Relaxed structures: CaLa2SbN

In CaLa2SbN, every La atom was replaced by Y or Lu. Each began in the structure of CaLa2SbN, and the atoms and the lattice relaxed within its symmetry.

CaLa2SbN (P4/mmm), relaxed in SG4 (VASP):
{"group": "P4/mmm", "cell": {"a": 5.0, "c": 4.855}, "sites": [["Ca", "1a", 0, 0, 0], ["La", "2e", 0, 0.5, 0.5], ["N", "1b", 0, 0, 0.5], ["Sb", "1c", 0.5, 0.5, 0]]}

CaY2SbN (P4/mmm), unstable to distortion according to a learned potential, relaxed in PBEsol (our DFT code):
{"group": "P4/mmm", "cell": {"a": 4.722, "c": 4.786}, "sites": [["Ca", "1a", 0, 0, 0], ["N", "1b", 0, 0, 0.5], ["Sb", "1c", 0.5, 0.5, 0], ["Y", "2e", 0, 0.5, 0.5]]}

CaY2SbN (P4/mmm), unstable to distortion according to a learned potential, relaxed in SG4 (VASP):
{"group": "P4/mmm", "cell": {"a": 4.722, "c": 4.795}, "sites": [["Ca", "1a", 0, 0, 0], ["N", "1b", 0, 0, 0.5], ["Sb", "1c", 0.5, 0.5, 0], ["Y", "2e", 0, 0.5, 0.5]]}

CaY2SbN (P4/mmm), unstable to distortion according to a learned potential, relaxed in r2SCAN+SOC (our DFT code):
{"group": "P4/mmm", "cell": {"a": 4.761, "c": 4.85}, "sites": [["Ca", "1a", 0, 0, 0], ["N", "1b", 0, 0, 0.5], ["Sb", "1c", 0.5, 0.5, 0], ["Y", "2e", 0, 0.5, 0.5]]}

CaLu2SbN (P4/mmm), unstable to distortion according to a learned potential, relaxed in PBEsol (our DFT code):
{"group": "P4/mmm", "cell": {"a": 4.586, "c": 4.828}, "sites": [["Ca", "1a", 0, 0, 0], ["Lu", "2e", 0, 0.5, 0.5], ["N", "1b", 0, 0, 0.5], ["Sb", "1c", 0.5, 0.5, 0]]}

CaLu2SbN (P4/mmm), unstable to distortion according to a learned potential, relaxed in SG4 (VASP):
{"group": "P4/mmm", "cell": {"a": 4.6, "c": 4.834}, "sites": [["Ca", "1a", 0, 0, 0], ["Lu", "2e", 0, 0.5, 0.5], ["N", "1b", 0, 0, 0.5], ["Sb", "1c", 0.5, 0.5, 0]]}

CaLu2SbN (P4/mmm), unstable to distortion according to a learned potential, relaxed in r2SCAN+SOC (our DFT code):
{"group": "P4/mmm", "cell": {"a": 4.608, "c": 4.902}, "sites": [["Ca", "1a", 0, 0, 0], ["Lu", "2e", 0, 0.5, 0.5], ["N", "1b", 0, 0, 0.5], ["Sb", "1c", 0.5, 0.5, 0]]}

CaLu2SbN (P4/mmm), held on the lattice of CaLa2SbN, relaxed in r2SCAN (our DFT code):
{"group": "P4/mmm", "cell": {"a": 5.065, "c": 4.914}, "sites": [["Ca", "1a", 0, 0, 0], ["Lu", "2e", 0, 0.5, 0.5], ["N", "1b", 0, 0, 0.5], ["Sb", "1c", 0.5, 0.5, 0]]}

CaLu2SbN (P4/mmm), held on the lattice of CaLa2SbN, relaxed in PBEsol (our DFT code):
{"group": "P4/mmm", "cell": {"a": 5.007, "c": 4.85}, "sites": [["Ca", "1a", 0, 0, 0], ["Lu", "2e", 0, 0.5, 0.5], ["N", "1b", 0, 0, 0.5], ["Sb", "1c", 0.5, 0.5, 0]]}

CaLu2SbN (P4/mmm), held on the lattice of CaLa2SbN, relaxed in SG4 (VASP):
{"group": "P4/mmm", "cell": {"a": 5.0, "c": 4.855}, "sites": [["Ca", "1a", 0, 0, 0], ["Lu", "2e", 0, 0.5, 0.5], ["N", "1b", 0, 0, 0.5], ["Sb", "1c", 0.5, 0.5, 0]]}

CaLu2SbN (P4/mmm), held on the lattice of CaLa2SbN, relaxed in r2SCAN+SOC (our DFT code):
{"group": "P4/mmm", "cell": {"a": 5.065, "c": 4.913}, "sites": [["Ca", "1a", 0, 0, 0], ["Lu", "2e", 0, 0.5, 0.5], ["N", "1b", 0, 0, 0.5], ["Sb", "1c", 0.5, 0.5, 0]]}
